Crystal record: HfTiAsP (P-6m2)

This crystal was modelled from HfZrAsP (P-6m2) by replacing Zr by Ti.

Method
Structure relaxed by r2SCAN in our DFT code. Relaxed separately: PBEsol (our DFT code).

Computing times, on virtual CPUs of a shared Intel Xeon server
Method | k-points | One run
r2SCAN (our DFT code) | 12×12×3 | 98 s on 1 CPU
PBEsol (our DFT code) | 12×12×3 | 71 s on 1 CPU
OFR2 (VASP) | 12×12×3 | not given
rSCAN (GPAW) | 12×12×3 | not given
HSE06 (our DFT code) | 10×10×3 | 66 s on 8 CPUs
PBEsol+DMFT (w2dynamics) | 12×12×4 | not given
One run is the wall time to compute the 8-atom cell from scratch, at fixed geometry with those k-points, plus any analysis of its bands, orbitals and charges, which differs between methods. DMFT's k-points and times are for primitive cells, which can have fewer atoms, and one run covers its bands and all the iterations of its loop.

The formation energy's elemental references include orthorhombic P. The resistivity is only the part that phonons cause in a perfect, ordered crystal, by the Boltzmann equation with harmonic phonons and no thermal expansion. In tests, half of 74 compounds measured 1.1 to 2 times r2SCAN's value, or 1.2 to 2.1 times PBEsol's, in part from their defects. A quarter measured more, carbides often several times as much, and a few about a third less than was computed. Spin-orbit coupling is left out, and can matter with Hf: in tests with Ta, W, Re, Ir and Pt, leaving it out put the resistivity 4 to 36% low. The mean over directions is the inverse of the mean conductivity, and is near a polycrystal's value.

Structure
The crystal is hexagonal (P-6m2). Its primitive cell in fractional coordinates:
a, b, c = 3.641, 3.641, 12.189 Å; α, β, γ = 90°, 90°, 120°
P 0.6667 0.3333 0.2374
P 0.6667 0.3333 0.7626
As 0 0 0
As 0.3333 0.6667 0.5
Ti 0.3333 0.6667 0.1332
Ti 0.3333 0.6667 0.8668
Hf 0 0 0.3564
Hf 0 0 0.6436

Properties
Property | r2SCAN | PBEsol
Formation energy (eV/atom) | −1.296 | −1.227
Volume per atom (Å³) | 17.49 | 17.02
Resistivity from phonons at 300 K (mean over directions), in μΩ cm | 36.5 | 33.5
Bulk modulus (GPa) | n/a | 143

It has no band gap in r2SCAN, and the states at the Fermi level are mainly Ti d and Hf d. It has none in HSE06 either. Dynamical mean-field theory (PBEsol+DMFT in w2dynamics; U = 3.7 eV and J = 0.57 eV on Ti d; a static U of 2 eV on As p and 2 eV on P p) describes the paramagnet at 600 K. Such results depend on U and J, and some true Mott insulators stay metals. The paramagnet is a Fermi liquid. It has a mass enhancement of 1.1 and no large unscreened d moment.

Stability
At 0 K, r2SCAN finds no imaginary vibration in a supercell of 256 atoms.